Monoclinic LaMnWO6 from first principles

The starting structure is that of LaCrTeO6 (P-31c), with Cr replaced by Mn, and Te replaced by W.

VASP relaxed the atoms and the lattice in PBE+U, with PBE PAW potentials (O, Mn_pv, La, W_sv), a 520 eV cutoff, Gaussian smearing of 0.05 eV, U = 3.9 eV on Mn d, U = 6.2 eV on W d and 5×5×2 k-points along the computed cell's own vectors. r2SCAN was run once at that geometry, with no U, from the same starting spins. The spins are collinear and spin–orbit coupling is left out, so no moment has an orbital part. An atom's moment is the part within a sphere round it, so the atoms' moments needn't add up to the cell's. In a test, such moments on V to Ni lay typically 0.2 to 0.4 μB from measured ordered moments. In a test, a search of spin orders like the one below ended with antiparallel spins for three in four known antiferromagnets, and with parallel ones for seven in eight ferromagnets.

Computing times, on virtual CPUs of a shared Intel Xeon server
Method | k-points | Work | Runs | Total CPU time
PBE+U (VASP) | 5×5×2 | 1 cell of 18 atoms, relaxed | 26 | 7.3 h
r2SCAN (VASP) | 5×5×2 | 1 cell of 18 atoms, fixed geometry | 1 | 54 min
A total includes any relaxation, mostly from another method's geometry, and further runs for band edges, spin states, other properties or references, whose cells and meshes can differ.

The PBE+U formation energy is against the pure elements, each relaxed by the same method but with no U on Mn or W. It includes the fitted corrections of Wang et al. (2021) that the Materials Project uses: −0.687 eV for each O, −1.668 eV for each Mn and −4.438 eV for each W. In a test on known compounds, such values lay typically 0.05 eV per atom from measured enthalpies, and over 0.18 in one case of ten. It doesn't show whether the crystal is stable against other compounds.

The crystal is monoclinic, Cc (No. 9), with a = 5.202 Å, b = 9.256 Å, c = 10.382 Å, β = 91.1°. These and the sites are of the conventional cell, and the computed one has 18 atoms.

Element | Site | Position | Spin moment in PBE+U (μB) | Spin moment in r2SCAN (μB)
O | 4a | 0.3725, 0.0241, 0.3652 | 0.04 | 0.05
O | 4a | 0.3233, 0.3197, 0.3476 | −0.01 | 0.01
O | 4a | 0.3181, 0.6912, 0.3527 | −0.04 | −0.02
O | 4a | 0.1362, 0.5033, 0.1517 | −0.01 | 0.02
O | 4a | 0.1831, 0.1872, 0.6446 | −0.04 | −0.02
O | 4a | 0.2074, 0.1752, 0.1341 | 0.04 | 0.05
Mn | 4a | 0.4953, 0.1650, 0.7488 | 3.86 | 3.73
La | 4a | 0.4904, 0.5041, 0.4986 | 0.01 | 0.02
W | 4a | 0.4953, 0.1663, 0.2492 | 0.04 | 0.05

Net spin moment of the 18-atom cell: PBE+U gives 8.00 μB, r2SCAN gives 8.00 μB
Formation energy: PBE+U gives −2.713 eV/atom
Volume: PBE+U gives 13.88 Å³ per atom

In PBE+U the state given has parallel spins, and a gap at the computed k-points. Its spins started with sizes of 5 μB on Mn and 0.6 μB on W. The crystal was first relaxed from a start with parallel spins, and one other pattern of signs was then tried at that geometry. The first state was taken further. The other had antiparallel spins that cancel, and lay 13 meV per atom of Mn above it. An order that wasn't tried may lie lower. While the symmetry was kept, the lowest of these states had partly filled d levels and no gap. So it was relaxed again with no symmetry, which lets the d orbitals fill otherwise. That lowered it by 41 meV per atom, and gave the structure and values here. The orders weren't compared again. Any distortions of under 0.02 Å were then averaged out. The crystal started in the space group P-31c and ended in Cc. That change may belong to this one state at 0 K, and need not be seen in a sample.